Relaxed structures: Tl2AsBi

Biaxial strain was applied to Tl2AsBi in the (110) plane. Positive strain is tensile. The atoms and the rest of the lattice relaxed, so that the only stress is the imposed one.

Tl2AsBi (I-42d), -2.4% biaxial strain in the (110) plane, relaxed in r2SCAN (VASP):
{"group": "Fdd2", "cell": {"a": 9.12, "b": 9.556, "c": 12.744}, "sites": [["As", "8a", 0, 0, 0.7505], ["Bi", "8a", 0, 0, 0.2448], ["Tl", "16b", 0.0124, 0.2683, 0.1273]]}

Tl2AsBi (I-42d), -2.4% biaxial strain in the (110) plane, relaxed in PBEsol (VASP):
{"group": "Fdd2", "cell": {"a": 9.068, "b": 9.514, "c": 12.654}, "sites": [["As", "8a", 0, 0, 0.7498], ["Bi", "8a", 0, 0, 0.2554], ["Tl", "16b", 0.0127, 0.2319, 0.8724]]}

Tl2AsBi (I-42d), -1.2% biaxial strain in the (110) plane, relaxed in r2SCAN (VASP):
{"group": "Fdd2", "cell": {"a": 9.232, "b": 9.443, "c": 12.901}, "sites": [["As", "8a", 0, 0, 0.7502], ["Bi", "8a", 0, 0, 0.2477], ["Tl", "16b", 0.0141, 0.2668, 0.1261]]}

Tl2AsBi (I-42d), -1.2% biaxial strain in the (110) plane, relaxed in PBEsol (VASP):
{"group": "Fdd2", "cell": {"a": 9.179, "b": 9.4, "c": 12.81}, "sites": [["As", "8a", 0, 0, 0.7501], ["Bi", "8a", 0, 0, 0.2524], ["Tl", "16b", 0.0143, 0.2333, 0.8737]]}

Tl2AsBi (I-42d), +1.2% biaxial strain in the (110) plane, relaxed in r2SCAN (VASP):
{"group": "Fdd2", "cell": {"a": 9.252, "b": 9.456, "c": 13.214}, "sites": [["As", "8a", 0, 0, 0.5], ["Bi", "8a", 0, 0, 0.9981], ["Tl", "16b", 0.0144, 0.2666, 0.876]]}

Tl2AsBi (I-42d), +1.2% biaxial strain in the (110) plane, relaxed in PBEsol (VASP):
{"group": "Fdd2", "cell": {"a": 9.186, "b": 9.402, "c": 13.121}, "sites": [["As", "8a", 0, 0, 0.5002], ["Bi", "8a", 0, 0, 0.0021], ["Tl", "16b", 0.0145, 0.2335, 0.6238]]}

Tl2AsBi (I-42d), +2.4% biaxial strain in the (110) plane, relaxed in r2SCAN (VASP):
{"group": "Fdd2", "cell": {"a": 9.163, "b": 9.568, "c": 13.371}, "sites": [["As", "8a", 0, 0, 0.5002], ["Bi", "8a", 0, 0, 0.0035], ["Tl", "16b", 0.0135, 0.2326, 0.6231]]}

Tl2AsBi (I-42d), +2.4% biaxial strain in the (110) plane, relaxed in PBEsol (VASP):
{"group": "Fdd2", "cell": {"a": 9.09, "b": 9.514, "c": 13.277}, "sites": [["As", "8a", 0, 0, 0.5005], ["Bi", "8a", 0, 0, 0.0038], ["Tl", "16b", 0.0137, 0.2328, 0.6229]]}

Tl2AsBi (I-42d), +2.4% biaxial strain in the (110) plane, other dimensions held, relaxed in r2SCAN (VASP):
{"group": "Fdd2", "cell": {"a": 9.344, "b": 9.568, "c": 13.371}, "sites": [["As", "8a", 0, 0, 0.5001], ["Bi", "8a", 0, 0, 0.0018], ["Tl", "16b", 0.0144, 0.2336, 0.624]]}

Tl2AsBi (I-42d), +2.4% biaxial strain in the (110) plane, other dimensions held, relaxed in PBEsol (VASP):
{"group": "Fdd2", "cell": {"a": 9.291, "b": 9.514, "c": 13.277}, "sites": [["As", "8a", 0, 0, 0.5004], ["Bi", "8a", 0, 0, 0.0019], ["Tl", "16b", 0.0147, 0.2338, 0.6239]]}
